Relaxed structures: NbMoCo4

One point defect at a time was put into NbMoCo4: Co vacancy (site 1 of 3); Co-on-Nb antisite; Mo vacancy. The perfect cell has 36 atoms. Its lattice was held, and the atoms relaxed.

NbMoCo4 (R-3m), spin-polarized, relaxed in PBEsol:
{"group": "R-3m", "cell": {"a": 4.66, "c": 22.916}, "sites": [["Co", "3a", 0, 0, 0], ["Co", "3b", 0, 0, 0.5], ["Co", "18h", 0.0026, 0.5013, 0.25], ["Mo", "6c", 0, 0, 0.1802], ["Nb", "6c", 0, 0, 0.3064]]}

NbMoCo4 (started in R-3m), spin-polarized, relaxed in r2SCAN (doubtful):
{"group": "C2/m", "cell": {"a": 8.239, "b": 4.757, "c": 8.249, "beta": 109.45}, "sites": [["Co", "2a", 0, 0, 0], ["Co", "2d", 0, 0.5, 0.5], ["Co", "4i", 0.2496, 0, 0.2471], ["Co", "8j", 0.0014, 0.251, 0.753], ["Mo", "4i", 0.1858, 0.5, 0.0575], ["Nb", "4i", 0.1894, 0, 0.5682]]}

A neutral Co vacancy (site 1 of 3) in NbMoCo4 (R-3m), 36-atom cell, spin-polarized, relaxed in PBEsol:
35
Lattice="6.9896 -4.0355 0 6.9896 4.0355 0 -2.3299 1.3452 7.6386" pbc="T T T"
Co 6.843 3.95 0.116
Mo 4.558 -2.629 0.31
Mo 7.008 1.236 0.295
Mo 2.442 1.408 0.309
Co 6.911 -2.785 1.945
Co 8.211 -0.757 1.939
Co 5.811 -0.688 1.894
Co 3.457 -0.56 1.854
Co 10.6 -0.618 1.885
Co 9.319 1.342 1.899
Co 4.774 1.421 1.889
Co 8.026 3.328 1.958
Nb 2.305 1.327 3.204
Nb 6.991 1.328 3.213
Nb 4.648 -2.672 3.25
Co 4.805 2.791 3.732
Co 6.924 -1.389 3.848
Co 2.374 -1.336 3.813
Nb 4.656 0.013 4.438
Nb 9.288 -0.013 4.404
Nb 0.02 -0.012 4.497
Co 3.482 2.039 5.546
Co 2.369 0.017 5.737
Co 6.992 0.008 5.716
Co 1.169 2.011 5.734
Co 5.81 1.98 5.737
Co 8.127 2.033 5.707
Co 10.471 1.993 5.75
Co 4.663 4.035 5.758
Co 5.794 -2.022 5.867
Mo 4.649 -0.097 7.339
Mo 9.355 0.026 7.258
Mo 6.922 4.074 7.334
Co 6.997 1.328 7.634
Co 2.422 1.424 7.593

A neutral Co vacancy (site 1 of 3) in NbMoCo4 (R-3m), 36-atom cell, spin-polarized, relaxed in r2SCAN (doubtful):
35
Lattice="7.1349 -4.1193 0 7.1349 4.1193 0 -2.3783 1.3731 7.7785" pbc="T T T"
Co 4.752 0.01 0.008
Co 7.041 4.061 0.062
Mo 4.748 -2.73 0.429
Mo 7.148 1.362 0.424
Mo 2.346 1.356 0.464
Co 7.082 -2.795 1.937
Co 3.557 -0.668 1.924
Co 5.954 -0.698 1.916
Co 8.334 -0.704 1.922
Co 10.789 -0.662 1.904
Co 4.825 1.44 1.903
Co 9.51 1.383 1.915
Co 8.256 3.413 1.94
Nb 2.423 1.4 3.344
Nb 7.115 1.379 3.343
Nb 11.881 1.346 3.352
Co 4.805 2.776 3.837
Co 2.379 -1.365 3.882
Co 7.133 -1.382 3.884
Nb 0.027 0.02 4.434
Nb 4.765 -0.015 4.415
Nb 9.504 0.01 4.429
Co 5.945 2.061 5.838
Co 3.561 -2.053 5.861
Co 5.942 -2.066 5.898
Co 2.383 0.006 5.853
Co 7.129 -0.018 5.85
Co 1.184 2.067 5.855
Co 3.578 2.065 5.853
Co 8.33 2.061 5.851
Co 4.754 4.113 5.85
Mo 4.756 0.006 7.339
Mo 7.135 4.113 7.335
Mo 9.506 -0.005 7.352
Co 7.137 1.364 7.776

A neutral Co-on-Nb antisite in NbMoCo4 (R-3m), 36-atom cell, spin-polarized, relaxed in PBEsol:
36
Lattice="6.9896 -4.0355 0 6.9896 4.0355 0 -2.3299 1.3452 7.6386" pbc="T T T"
Co 4.667 0.002 0.002
Co 9.322 -0.008 0.002
Mo 4.607 -2.66 0.404
Mo 7 1.296 0.402
Mo 2.378 1.361 0.402
Co 1.177 -0.68 1.822
Co 6.995 -2.699 1.887
Co 3.503 -0.693 1.9
Co 5.832 -0.659 1.911
Co 8.155 -0.657 1.914
Co 10.476 -0.685 1.911
Co 4.646 1.337 1.914
Co 9.341 1.348 1.9
Co 5.835 3.362 1.887
Nb 4.811 -2.777 3.323
Nb 2.187 1.265 3.312
Nb 6.987 1.508 3.312
Co 2.297 -1.326 3.81
Co 6.992 -1.339 3.828
Co 4.655 2.685 3.828
Co 0.005 -0.003 4.442
Nb 4.655 -0.001 4.358
Nb 9.318 0.005 4.358
Co 3.49 -2.015 5.704
Co 5.831 -2.021 5.731
Co 2.317 -0.001 5.728
Co 6.992 0 5.743
Co 1.159 2.01 5.733
Co 3.497 2.016 5.743
Co 5.829 2.026 5.733
Co 8.149 2.029 5.728
Co 4.665 4.032 5.731
Mo -0.017 0.01 7.096
Mo 4.658 -0.035 7.277
Mo 9.349 0.019 7.277
Co 4.627 -2.671 7.622

A neutral Co-on-Nb antisite in NbMoCo4 (R-3m), 36-atom cell, spin-polarized, relaxed in r2SCAN (doubtful):
36
Lattice="7.1349 -4.1193 0 7.1349 4.1193 0 -2.3783 1.3731 7.7785" pbc="T T T"
Co 7.124 -4.113 0.006
Mo 4.746 -2.74 0.45
Mo 2.372 1.354 0.45
Mo 7.148 1.388 0.45
Co 7.131 -2.743 1.95
Co 1.189 -0.686 1.94
Co 3.568 -0.694 1.917
Co 5.952 -0.675 1.929
Co 8.319 -0.683 1.926
Co 10.696 -0.698 1.929
Co 4.751 1.376 1.926
Co 9.52 1.376 1.917
Co 5.941 3.434 1.95
Nb 4.84 -2.794 3.388
Nb 2.297 1.318 3.397
Nb 7.142 1.471 3.397
Co 2.373 -1.37 3.88
Co 7.138 -1.382 3.889
Co 4.766 2.748 3.889
Co 0 0 4.401
Nb 4.758 -0.006 4.41
Nb 9.519 0.002 4.41
Co 3.565 -2.058 5.847
Co 5.96 -2.087 5.848
Co 2.349 -0.001 5.844
Co 7.134 -0.006 5.846
Co 1.177 2.036 5.847
Co 3.573 2.063 5.846
Co 5.96 2.082 5.847
Co 8.31 2.085 5.844
Co 4.787 4.121 5.848
Mo 0.003 -0.002 7.269
Mo 4.755 0.012 7.332
Mo 9.502 -0.005 7.332
Co 2.384 1.373 7.775
Co 7.138 1.368 7.775

A neutral Mo vacancy in NbMoCo4 (R-3m), 36-atom cell, spin-polarized, relaxed in PBEsol:
35
Lattice="6.9896 -4.0355 0 6.9896 4.0355 0 -2.3299 1.3452 7.6386" pbc="T T T"
Co 9.615 -0.17 0.028
Mo 11.633 1.337 0.267
Mo 2.328 1.364 0.267
Co 8.188 -0.684 1.832
Co 9.346 1.322 1.832
Co 6.972 -2.694 1.931
Co 3.489 -0.655 1.931
Co 5.793 -0.671 1.891
Co 1.148 -0.646 1.891
Co 4.632 1.333 1.872
Co 5.822 3.393 1.872
Co 10.478 -0.669 2.12
Nb 6.992 1.344 2.998
Nb 11.647 1.329 3.215
Nb 2.342 1.356 3.215
Co 7.032 -1.311 3.786
Co 9.311 2.636 3.786
Co 4.828 2.593 3.898
Nb 0.029 -0.003 4.437
Nb 4.676 -0.024 4.437
Nb 9.254 0.038 4.441
Co 5.789 -2.004 5.665
Co 2.3 0.024 5.665
Co 6.928 0.048 5.699
Co 3.474 2.024 5.706
Co 8.082 2.048 5.699
Co 4.644 4.05 5.706
Co 10.44 2.015 5.752
Co 1.145 2.058 5.752
Co 5.762 2.054 6.039
Mo 4.615 0.143 7.37
Mo 2.542 3.913 7.379
Mo 6.843 4.003 7.37
Co 4.681 -2.564 7.625
Co 2.231 1.264 7.625

A neutral Mo vacancy in NbMoCo4 (R-3m), 36-atom cell, spin-polarized, relaxed in r2SCAN (doubtful):
35
Lattice="7.1349 -4.1193 0 7.1349 4.1193 0 -2.3783 1.3731 7.7785" pbc="T T T"
Co 4.772 0.009 0.012
Co 9.498 0.009 0.001
Co 7.134 4.101 0.012
Mo 2.382 1.374 0.445
Mo 11.893 1.369 0.445
Co 7.133 -2.738 1.933
Co 3.56 -0.689 1.933
Co 5.959 -0.689 1.911
Co 8.312 -0.686 1.909
Co 10.709 -0.69 1.935
Co 4.766 1.386 1.915
Co 9.507 1.383 1.909
Co 5.939 3.418 1.915
Co 8.333 3.423 1.911
Nb 7.145 1.367 3.24
Nb 4.753 -2.738 3.377
Nb 2.369 1.372 3.377
Co 2.381 -1.37 3.892
Co 7.133 -1.377 3.892
Co 4.753 2.749 3.908
Nb 4.773 0.03 4.427
Nb 9.508 0.003 4.428
Nb 7.117 4.09 4.427
Co 7.13 -0.002 5.843
Co 8.323 2.065 5.843
Co 3.563 -2.057 5.863
Co 5.955 -2.067 5.863
Co 2.389 -0.004 5.863
Co 1.185 2.062 5.863
Co 3.576 2.072 5.917
Co 5.934 2.067 5.894
Co 4.75 4.106 5.917
Mo 0.007 -0.004 7.336
Mo 4.764 -0.004 7.336
Mo 9.509 0.002 7.336
